Relaxed structures: Pb2ZrSnO6

In Pb2ZrSnO6, a fraction x of the Pb atoms was replaced by Ba. Every composition used one cell of 10 atoms with 2 of these sites, and the atoms and the lattice relaxed.

Ba2ZrSnO6 (P4/mmm), relaxed in LDA (VASP):
{"group": "P4/mmm", "cell": {"a": 5.825, "c": 4.149}, "sites": [["Ba", "2f", 0, 0.5, 0], ["O", "1a", 0, 0, 0], ["O", "1c", 0.5, 0.5, 0], ["O", "4k", 0.2488, 0.2488, 0.5], ["Sn", "1b", 0, 0, 0.5], ["Zr", "1d", 0.5, 0.5, 0.5]]}
